Relaxed structures: TiCr2

A uniaxial stress strained TiCr2 along [111]. Positive strain is tensile. The atoms and the rest of the lattice relaxed, so that the only stress is the imposed one.

TiCr2 (Fd-3m), -2.4% uniaxial strain along [111], relaxed in r2SCAN (VASP):
{"group": "R-3m", "cell": {"a": 4.854, "c": 11.508}, "sites": [["Cr", "3b", 0, 0, 0.5], ["Cr", "9e", 0, 0.5, 0], ["Ti", "6c", 0, 0, 0.1252]]}

TiCr2 (Fd-3m), -2.4% uniaxial strain along [111], relaxed in PBEsol (VASP):
{"group": "R-3m", "cell": {"a": 4.83, "c": 11.452}, "sites": [["Cr", "3b", 0, 0, 0.5], ["Cr", "9e", 0, 0.5, 0], ["Ti", "6c", 0, 0, 0.1252]]}

TiCr2 (Fd-3m), -1.2% uniaxial strain along [111], relaxed in r2SCAN (VASP):
{"group": "R-3m", "cell": {"a": 4.833, "c": 11.65}, "sites": [["Cr", "3b", 0, 0, 0.5], ["Cr", "9e", 0, 0.5, 0], ["Ti", "6c", 0, 0, 0.1251]]}

TiCr2 (Fd-3m), -1.2% uniaxial strain along [111], relaxed in PBEsol (VASP):
{"group": "R-3m", "cell": {"a": 4.809, "c": 11.592}, "sites": [["Cr", "3b", 0, 0, 0.5], ["Cr", "9e", 0, 0.5, 0], ["Ti", "6c", 0, 0, 0.1251]]}

TiCr2 (Fd-3m), +1.2% uniaxial strain along [111], relaxed in r2SCAN (VASP):
{"group": "R-3m", "cell": {"a": 4.795, "c": 11.933}, "sites": [["Cr", "3b", 0, 0, 0.5], ["Cr", "9e", 0, 0.5, 0], ["Ti", "6c", 0, 0, 0.1249]]}

TiCr2 (Fd-3m), +1.2% uniaxial strain along [111], relaxed in PBEsol (VASP):
{"group": "R-3m", "cell": {"a": 4.772, "c": 11.874}, "sites": [["Cr", "3b", 0, 0, 0.5], ["Cr", "9e", 0, 0.5, 0], ["Ti", "6c", 0, 0, 0.1249]]}

TiCr2 (Fd-3m), +2.4% uniaxial strain along [111], relaxed in r2SCAN (VASP):
{"group": "R-3m", "cell": {"a": 4.778, "c": 12.074}, "sites": [["Cr", "3a", 0, 0, 0], ["Cr", "9d", 0, 0.5, 0.5], ["Ti", "6c", 0, 0, 0.3752]]}

TiCr2 (Fd-3m), +2.4% uniaxial strain along [111], relaxed in PBEsol (VASP):
{"group": "R-3m", "cell": {"a": 4.755, "c": 12.015}, "sites": [["Cr", "3a", 0, 0, 0], ["Cr", "9d", 0, 0.5, 0.5], ["Ti", "6c", 0, 0, 0.3752]]}

TiCr2 (Fd-3m), +2.4% uniaxial strain along [111], other dimensions held, relaxed in r2SCAN (VASP):
{"group": "R-3m", "cell": {"a": 4.814, "c": 12.074}, "sites": [["Cr", "3b", 0, 0, 0.5], ["Cr", "9e", 0, 0.5, 0], ["Ti", "6c", 0, 0, 0.1249]]}

TiCr2 (Fd-3m), +2.4% uniaxial strain along [111], other dimensions held, relaxed in PBEsol (VASP):
{"group": "R-3m", "cell": {"a": 4.79, "c": 12.015}, "sites": [["Cr", "3a", 0, 0, 0], ["Cr", "9d", 0, 0.5, 0.5], ["Ti", "6c", 0, 0, 0.3751]]}
